Relaxed structures: ZrTi3O8

One point defect at a time was put into ZrTi3O8: O vacancy (site 5 of 8); O vacancy (site 6 of 8); Ti vacancy (site 1 of 3). The perfect cell has 24 atoms. Its lattice was held, and the atoms relaxed.

A neutral O vacancy (site 5 of 8) in ZrTi3O8 (Pm), 24-atom cell, relaxed in PBEsol (VASP):
23
Lattice="-6.0404 3.7908 0.0431 6.0404 3.7908 -0.0431 0.065 -3.7908 -9.1847" pbc="T T T"
O -2.973 0.001 -8.358
O 3.067 -0.001 -8.401
Ti -2.962 1.895 -7.897
Ti 3.088 1.895 -7.943
O -1.414 -1.895 -6.907
O 1.56 -1.895 -6.906
O -1.499 1.895 -6.887
O 1.645 1.895 -6.897
Ti 0.074 1.895 -5.971
Ti 0.071 -1.895 -5.895
O 0.07 0.052 -5.441
O 0.07 3.739 -5.441
O 0.028 5.686 -3.918
Zr 0.022 0.079 -3.36
Zr 0.022 3.712 -3.36
O -1.551 0.177 -2.223
O 1.591 0.186 -2.225
O -1.551 3.613 -2.223
O 1.591 3.604 -2.225
Ti 3.051 3.788 -1.188
Ti -2.989 3.793 -1.145
O -3.12 1.895 -0.693
O 3.213 1.895 -0.729

A neutral O vacancy (site 6 of 8) in ZrTi3O8 (Pm), 24-atom cell, relaxed in PBEsol (VASP):
23
Lattice="-6.0404 3.7908 0.0431 6.0404 3.7908 -0.0431 0.065 -3.7908 -9.1847" pbc="T T T"
O -2.833 0 -8.366
O 3.119 0 -8.396
Ti 3.081 1.881 -7.961
Ti -2.96 1.909 -7.918
O 1.582 -1.9 -6.975
O 1.582 1.9 -6.975
O 4.619 1.847 -6.939
O -1.422 1.944 -6.896
Ti 0.084 -1.917 -5.927
Ti 0.084 1.917 -5.927
O 0.149 0 -5.444
O 0.278 3.791 -5.414
O -0.11 1.927 -3.926
O -0.11 5.654 -3.926
Zr -0.046 0 -3.32
Zr 0.105 3.791 -3.24
O 4.308 3.791 -2.33
O -4.449 3.791 -2.225
O -1.415 3.791 -2.005
Ti 2.936 3.791 -1.195
Ti -3.003 3.791 -1.133
O -3.231 1.885 -0.702
O 2.809 1.906 -0.745

A neutral Ti vacancy (site 1 of 3) in ZrTi3O8 (Pm), 24-atom cell, spin-polarized, relaxed in PBEsol (VASP):
23
Lattice="-6.0404 3.7908 0.0431 6.0404 3.7908 -0.0431 0.065 -3.7908 -9.1847" pbc="T T T"
O -2.678 0 -8.322
O 3.252 0 -8.004
Ti 3.093 1.821 -8.011
Ti -2.947 1.97 -7.968
O -4.532 1.771 -7.057
O 1.509 2.02 -7.101
O -1.352 -1.793 -6.877
O -1.352 1.793 -6.877
Ti 0.118 -1.914 -5.984
Ti 0.118 1.914 -5.984
O 0.557 0 -5.401
O 0.192 3.791 -5.375
O -0.379 1.877 -3.864
O -0.379 5.705 -3.864
Zr 0.192 0 -3.465
Zr 0.01 3.791 -3.312
O 2.096 3.791 -2.888
O -4.288 3.791 -2.368
O 3.062 3.791 -2.068
O -1.287 3.791 -1.892
Ti -2.91 3.791 -1.028
O 2.828 1.843 -0.669
O -3.212 1.948 -0.626
